Monoclinic Sc3Ga2AlN6 from first principles

Sc3Ga2AlN6 was modelled from In3Ga2AlN6 (Cm; itself made from InN by substitution) by replacing In by Sc.

VASP relaxed the cell in PBEsol, with PBE PAW potentials (N, Al, Sc_sv, Ga_d), a 520 eV cutoff, Gaussian smearing of 0.02 eV. That geometry also served for LAK (VASP). A copy was also relaxed with the machine-learned potential SevenNet-l3i5+D3(BJ).

Computing times, on virtual CPUs of a shared server
Method | k-points | One run
PBEsol (VASP) | 8×8×3 | 4.6 min on 2 CPUs
LAK (VASP) | 8×8×3 | 5.8 min on 4 CPUs
SevenNet-l3i5+D3(BJ) | n/a | 1 s on 1 CPU
One run is the wall time to compute the 12-atom cell from scratch, at fixed geometry with those k-points, plus any analysis of its bands, orbitals and charges, which differs between methods.

{"space_group": "Cm (No. 8)", "abc_angstrom": [11.656, 3.347, 7.736], "angles": [90, 99.26, 90], "sites": [["N", "2a", 0.834, 0, 0.8024], ["N", "2a", 0.2498, 0, 0.1005], ["N", "2a", 0.5418, 0, 0.1507], ["N", "2a", 0.9131, 0, 0.4415], ["N", "2a", 0.1862, 0, 0.4734], ["N", "2a", 0.5613, 0, 0.7444], ["Al", "2a", 0.1217, 0, 0.2296], ["Ga", "2a", 0.7741, 0, 0.5546], ["Ga", "2a", 0.0542, 0, 0.61], ["Sc", "2a", 0.7008, 0, 0.9521], ["Sc", "2a", 0.396, 0, 0.2903], ["Sc", "2a", 0.427, 0, 0.8905]]}

Property | Method and value
Band gap (eV) | PBEsol gives 2.69, LAK gives 3.53
Formation energy (eV/atom) | PBEsol gives −1.293, SevenNet-l3i5+D3(BJ) gives −1.290
Volume per atom (Å³) | PBEsol gives 12.41, SevenNet-l3i5+D3(BJ) gives 12.45
Bulk modulus (GPa) | SevenNet-l3i5+D3(BJ) gives 149

In PBEsol the gap is direct; the valence edge is mainly N p.

At 0 K, SevenNet-l3i5+D3(BJ) finds no imaginary vibration in a supercell of 24 atoms.